Relaxed structures: RuAl2

Films of RuAl2 with (110) faces were cut to different thicknesses. Each has the bulk's composition, and bare surfaces. The in-plane lattice was held at the bulk's, and all atoms relaxed.

The (110) surface of RuAl2 (I4/mmm), 4.4 Å film, relaxed in PBEsol (VASP):
6
Lattice="4.4147 0 0 -2.2073 4.2111 0 0 0 15.2106" pbc="T T F"
Al 0 1.341 6.475
Al 2.207 2.87 6.475
Ru 2.207 0 6.557
Ru 0 0 8.653
Al 2.207 1.341 8.735
Al 0 2.87 8.735

The (110) surface of RuAl2 (I4/mmm), 8.8 Å film, relaxed in PBEsol (VASP):
12
Lattice="4.4147 0 0 -2.2073 4.2111 0 0 0 19.6319" pbc="T T F"
Al 0 1.353 6.466
Al 2.207 2.858 6.466
Ru 2.207 0 6.588
Ru 0 0 8.73
Al 2.207 1.332 8.71
Al 0 2.879 8.71
Ru 2.207 0 10.902
Al 0 1.332 10.921
Al 2.207 2.879 10.921
Ru 0 0 13.043
Al 2.207 1.353 13.166
Al 0 2.858 13.166

The (110) surface of RuAl2 (I4/mmm), 13.3 Å film, relaxed in PBEsol (VASP):
18
Lattice="4.4147 0 0 -2.2073 4.2111 0 0 0 24.0532" pbc="T T F"
Al 0 1.356 6.468
Al 2.207 2.856 6.468
Ru 2.207 0 6.6
Ru 0 0 8.743
Al 2.207 1.334 8.711
Al 0 2.877 8.711
Ru 2.207 0 10.929
Al 0 1.338 10.921
Al 2.207 2.873 10.921
Ru 0 0 13.125
Al 2.207 1.338 13.133
Al 0 2.873 13.133
Ru 2.207 0 15.31
Al 0 1.334 15.342
Al 2.207 2.877 15.342
Ru 0 0 17.454
Al 2.207 1.356 17.586
Al 0 2.856 17.586

The (110) surface of RuAl2 (I4/mmm), 17.7 Å film, relaxed in PBEsol (VASP):
24
Lattice="4.4147 0 0 -2.2073 4.2111 0 0 0 28.4746" pbc="T T F"
Al 0 1.355 6.46
Al 2.207 2.856 6.46
Ru 2.207 0 6.601
Ru 0 0 8.747
Al 2.207 1.334 8.707
Al 0 2.877 8.707
Ru 2.207 0 10.936
Al 0 1.338 10.918
Al 2.207 2.873 10.918
Ru 0 0 13.137
Al 2.207 1.338 13.131
Al 0 2.873 13.131
Ru 2.207 0 15.338
Al 0 1.338 15.344
Al 2.207 2.873 15.344
Ru 0 0 17.538
Al 2.207 1.338 17.557
Al 0 2.873 17.557
Ru 2.207 0 19.728
Al 0 1.334 19.768
Al 2.207 2.877 19.768
Ru 0 0 21.874
Al 2.207 1.355 22.014
Al 0 2.856 22.014
